Crystal record: Pb3Hf2TiO9 (P3m1)

Pb3Hf2TiO9 was derived from Pb3Zr2TiO9 (P3m1) by replacing Zr by Hf.

PBEsol: plane-wave DFT (VASP), gave the structure
HSE06: hybrid DFT (VASP), at the PBEsol geometry
PBE+U: local-orbital DFT (SIESTA; U = 3.5 eV on Ti 3d), relaxed for itself

Computing times, on virtual CPUs of a shared server
Method | k-points | One run
PBEsol (VASP) | 5×5×4 | not given
PBE+U (SIESTA) | 5×5×4 | 93 s on 4 CPUs
mBJ (VASP) | 5×5×4 | not given
HSE06 (VASP) | 3×3×2 | not given
One run is the wall time to compute the 15-atom cell from scratch, at fixed geometry with those k-points, plus any analysis of its bands, orbitals and charges, which differs between methods.

The HSE06 k-mesh misses a band edge, which was reached by a step of 0.34 eV along the PBEsol bands. Spin-orbit coupling is left out of the properties listed below, though the crystal holds Pb.

Property | Method and value
Band gap (eV) | PBEsol gives 2.75, HSE06 gives 4.07, PBE+U gives 2.78
Formation energy (eV/atom) | PBEsol gives −2.571
Volume per atom (Å³) | PBEsol gives 13.44, PBE+U gives 14.06
Harmonic-mean electron mass (m_e) | PBE+U gives 0.319

In PBEsol the gap is nearly direct; the valence edge is mainly O p and Pb s; the conduction edge is mainly Ti d. mBJ in the program VASP disagrees on the harmonic-mean electron mass, giving 2.101 m_e.

At 0 K, PBEsol finds no imaginary vibration at the zone centre, though the machine-learned potential SevenNet-0 finds it unstable against strain.

{"space_group": "P3m1 (No. 156)", "abc_angstrom": [5.724, 5.724, 7.104], "angles": [90, 90, 120], "sites": [["O", "3d", 0.5009, 0.0018, 0.4824], ["O", "3d", 0.3205, 0.1603, 0.8225], ["O", "3d", 0.1762, 0.3523, 0.1626], ["Ti", "1b", 0.3333, 0.6667, 0.3521], ["Hf", "1c", 0.6667, 0.3333, 0.6767], ["Hf", "1a", 0, 0, 0.0201], ["Pb", "1b", 0.3333, 0.6667, 0.8972], ["Pb", "1c", 0.6667, 0.3333, 0.2163], ["Pb", "1a", 0, 0, 0.5505]]}